Crystal record: Mo2SiGe (Cmmm)

This crystal was built from Ti2SiGe (Cmmm; itself made from TiSi by substitution) by replacing Ti by Mo.

Our DFT code relaxed the cell in r2SCAN, with our DFT code's soft PAW datasets, plane waves to 500 eV, Gaussian smearing of 0.1 eV. That geometry also served for the hybrid HSE06 (our DFT code) and RPA@r2SCAN (VASP). A copy was also relaxed with PBEsol (our DFT code).

Computing times, on virtual CPUs of a shared AMD EPYC server
Method | k-points | One run
r2SCAN (our DFT code) | 13×13×5 | 34 s on 1 CPU
r2SCAN (VASP) | 13×13×5 | not given
PBEsol (our DFT code) | 13×13×5 | 25 s on 1 CPU
r2SCAN-L (VASP) | 13×13×5 | not given
HSE06 (our DFT code) | 11×11×4 | 50 s on 2 CPUs
HSE12 (our DFT code) | 11×11×4 | 74 s on 2 CPUs
RPA@r2SCAN (VASP) | n/a | not given
PBEsol+DMFT (w2dynamics) | 18×18×6 | not given
One run is the wall time to compute the 4-atom cell from scratch, at fixed geometry with those k-points, plus any analysis of its bands, orbitals and charges, which differs between methods. The RPA's time for a cell covers about twenty starts of its program, on the primitive cell and several k-meshes, which count as one run. DMFT's k-points and times are for primitive cells, which can have fewer atoms, and one run covers its bands and all the iterations of its loop.

A machine-learned potential finds that this structure, once disturbed, distorts and gains at least 255 meV per atom. The RPA's numerical error is about 5 meV per atom in a crystal with a clear gap and 15 in one without, or at times three times that, so it doesn't resolve smaller differences. HSE06 tends to make a metal's bands too wide and its moments too large, so a GGA is often nearer to measurement. The density of states is a broadened average over interpolated bands, and can be 20% or more from the value at the Fermi level itself.

The crystal is orthorhombic (Cmmm). Its primitive cell in POSCAR format:
Mo2SiGe
1.0
1.6487 -2.3079 0
1.6487 2.3079 0
0 0 7.8047
Si Mo Ge
1 2 1
Direct
0 0 0
0.5 0.5 0.2407
0.5 0.5 0.7593
0 0 0.5

Property | Method and value
Formation energy (eV/atom) | r2SCAN gives 0.131, PBEsol gives 0.009, RPA@r2SCAN gives 0.107
Volume per atom (Å³) | r2SCAN gives 14.85, PBEsol gives 14.68
Bulk modulus (GPa) | PBEsol gives 200
Density of states at E_F (states/eV per atom) | r2SCAN gives 0.77, HSE06 gives 0.66, PBEsol gives 0.81
Shear modulus (GPa) | PBEsol gives 58
Debye temperature from elasticity (K) | PBEsol gives 364

It has no band gap in r2SCAN, and the states at the Fermi level are mainly Mo d. It has none in HSE06 or HSE12 either. The machine-learned potential SevenNet-l3i5 has no result, as it relaxes the crystal to another structure. Dynamical mean-field theory (PBEsol+DMFT in w2dynamics; U = 3.2 eV and J = 0.53 eV on Mo d) describes the paramagnet at 600 K. Such results depend on U and J. The paramagnet is a Fermi liquid. It has a mass enhancement of 1.1 and no large unscreened d moment.

At 0 K, PBEsol finds it unstable, with imaginary vibration at the zone centre (down to 148i cm⁻¹). In r2SCAN it is unstable against its elements.